HfPdGa2 (Pnma)

The starting structure is a calculated one from the Alexandria database (agm005685164).

Structure relaxed by r2SCAN in our DFT code. Relaxed separately: PBEsol (our DFT code) and the machine-learned potential PET-MAD-S 1.6.

Computing times, on virtual CPUs of a shared AMD EPYC server
Method | k-points | One run
r2SCAN (our DFT code) | 4×6×3 | 92 s on 1 CPU
r2SCAN (VASP) | 4×6×3 | not given
PBEsol (our DFT code) | 4×6×3 | 57 s on 1 CPU
SCAN+rVV10 (VASP) | 4×6×3 | not given
r2SCAN+SOC (our DFT code) | 4×6×3 | 53 s on 6 CPUs
HSE12s+SOC (our DFT code) | 3×4×2 | 3 min on 8 CPUs
HSE06 (our DFT code) | 3×4×2 | 64 s on 2 CPUs
HSE06 (VASP) | 2×4×2 | not given
PET-MAD-S 1.6 | n/a | under 1 s on 1 CPU
One run is the wall time to compute the 16-atom cell from scratch, at fixed geometry with those k-points, plus any analysis of its bands, orbitals and charges, which differs between methods. Semilocal runs correct the energies, forces and stresses of HSE12s+SOC (our DFT code) and HSE06 (our DFT code) for a coarse k-mesh, and a single run's time leaves them out.

The crystal is orthorhombic (Pnma). Its primitive cell in fractional coordinates:
a, b, c = 6.556, 4.067, 9.829 Å; α, β, γ = 90°, 90°, 90°
Ga 0.5528 0.25 0.3377
Ga 0.4472 0.75 0.6623
Ga 0.9472 0.75 0.8377
Ga 0.0528 0.25 0.1623
Ga 0.7835 0.25 0.9695
Ga 0.2165 0.75 0.0305
Ga 0.7165 0.75 0.4695
Ga 0.2835 0.25 0.5305
Pd 0.9318 0.25 0.4053
Pd 0.0682 0.75 0.5947
Pd 0.5682 0.75 0.9053
Pd 0.4318 0.25 0.0947
Hf 0.7464 0.25 0.6804
Hf 0.2536 0.75 0.3196
Hf 0.7536 0.75 0.1804
Hf 0.2464 0.25 0.8196

At 0 K, PBEsol finds no imaginary vibration at the zone centre.

Property | Method and value
Formation energy (eV/atom) | r2SCAN gives −0.649, PBEsol gives −0.658, PET-MAD-S 1.6 gives −0.629
Volume per atom (Å³) | r2SCAN gives 16.38, PBEsol gives 16.11, PET-MAD-S 1.6 gives 16.34
Bulk modulus (GPa) | PBEsol gives 143, PET-MAD-S 1.6 gives 133
Shear modulus (GPa) | PBEsol gives 73, PET-MAD-S 1.6 gives 67
Debye temperature from elasticity (K) | PBEsol gives 340, PET-MAD-S 1.6 gives 326
Highest TO phonon at Γ (cm⁻¹) | PBEsol gives 244, PET-MAD-S 1.6 gives 244

It has no band gap in r2SCAN. It has none in HSE12s+SOC or HSE06 either.